Cr3Co4Si (I4/mmm)

This crystal was built from Mn3Co4Si (I4/mmm) by replacing Mn by Cr.

Method
The geometry is from PBEsol (VASP, 500 eV cutoff) under symmetry constraints. Values from the machine-learned potential PET-OMat-S follow a separate relaxation.

Computing times, on virtual CPUs of a shared Intel Xeon server
Method | k-points | One run
PBEsol (VASP) | 10×10×10 | not given
PET-OMat-S | n/a | under 1 s on 1 CPU
PBEsol+DMFT (w2dynamics) | 12×12×12 | 17 min on 8 CPUs
One run is the wall time to compute the 8-atom cell from scratch, at fixed geometry with those k-points, plus any analysis of its bands, orbitals and charges, which differs between methods. DMFT's k-points and times are for primitive cells, which can have fewer atoms, and one run covers its bands and all the iterations of its loop.

The anisotropy is the energy with the spins across an axis, as a mean over such directions, less that with them along it. Here that axis is the crystal's main axis of symmetry. It is the spin-orbit part alone, with no dipolar or shape energy, for a perfectly ordered crystal at 0 K, from the magnetic force theorem on a finer k-mesh than the one listed (in the first method, 17×17×17). In tests on 17 metals, PBEsol gave the measured sign for 16, but came within a factor of two for only 10. The spins were started parallel, and another order may lie lower.

Properties
Property | PBEsol | PET-OMat-S
Formation energy (eV/atom) | −0.070 | −0.075
Spin moment per atom (μB) | 1.23 | n/a
Volume per atom (Å³) | 10.95 | 11.38
Magnetocrystalline anisotropy (positive for an easy axis), in meV/atom | −0.004 | n/a
Magnetocrystalline anisotropy per volume (positive for an easy axis), in MJ/m³ | −0.07 | n/a

It has no band gap in PBEsol, and the states at the Fermi level are mainly Cr d and Co d. Dynamical mean-field theory (PBEsol+DMFT in w2dynamics; U = 7.3 eV and J = 0.88 eV on Co d; U = 4.5 eV and J = 0.7 eV on Cr d) describes the paramagnet at 600 K. Such results depend on U and J. The paramagnet is a metal whose carriers scatter off the localised d electrons of Cr, so no mass enhancement is given. It has unscreened d moments of up to 2.4 μB.

Stability
At 0 K, PET-OMat-S finds no imaginary vibration in a supercell of 64 atoms.

Structure
The crystal is tetragonal (I4/mmm). Its primitive cell in POSCAR format:
Cr3Co4Si
1.0
-3.9673 0 0
0 3.9673 0
1.9837 -1.9837 -5.5636
Si Cr Co
1 3 4
Direct
0.5 0.5 0
0 0 0
0.749 0.749 0.4981
0.251 0.251 0.5019
0.8756 0.3756 0.7512
0.1244 0.6244 0.2488
0.3756 0.8756 0.7512
0.6244 0.1244 0.2488